YGaSc3InN6 (Cm)

This crystal was derived from Y2Sc3InN6 (Cm; itself made from ScN by substitution) by replacing 50% of the Y by Ga in an ordered pattern.

Structure relaxed by PBEsol in the program Quantum ESPRESSO. Also run on that structure: LAK (VASP). Relaxed separately: the machine-learned potential PET-OMAD-S.

Computing times, on virtual CPUs of a shared server
Method | k-points | One run
PBEsol (Quantum ESPRESSO) | 7×5×7 | 3.3 min on 8 CPUs
LAK (VASP) | 7×5×7 | not given
PET-OMAD-S | n/a | under 1 s on 1 CPU
One run is the wall time to compute the 12-atom cell from scratch, at fixed geometry with those k-points, plus any analysis of its bands, orbitals and charges, which differs between methods.

In PBEsol, the valence edge lies off the points of symmetry and was only roughly located, which at times puts the hole mass 10% or more off.

Monoclinic, Cm (No. 8), with a = 16.411 Å, b = 3.199 Å, c = 5.619 Å, β = 107.6°
N 2a (0.9114, 0, 0.578), 2a (0.4175, 0, 0.115), 2a (0.2501, 0, 0.254), 2a (0.7595, 0, 0.736), 2a (0.5828, 0, 0.922), 2a (0.0845, 0, 0.427)
Sc 2a (0.4977, 0, 0.508), 2a (0.8387, 0, 0.170), 2a (0.6651, 0, 0.329)
Ga 2a (0.3253, 0, 0.626)
Y 2a (0.1709, 0, 0.833)
In 2a (0.9966, 0, 0.002)

Property | Method and value
Band gap (eV) | PBEsol gives 1.07, LAK gives 1.74
Formation energy (eV/atom) | PBEsol gives −1.298, PET-OMAD-S gives −1.299
Volume per atom (Å³) | PBEsol gives 11.72, PET-OMAD-S gives 11.70
Bulk modulus (GPa) | PET-OMAD-S gives 177
Harmonic-mean hole mass (m_e) | PBEsol gives 0.60

In PBEsol the gap is indirect; the valence edge is mainly N p; the conduction edge is mainly Sc d.

At 0 K, PET-OMAD-S finds no imaginary vibration in a supercell of 24 atoms. Its PBEsol energy of mixing from Y2Sc3InN6 and Ga2Sc3InN6 in the Cm structure is +8 meV/atom.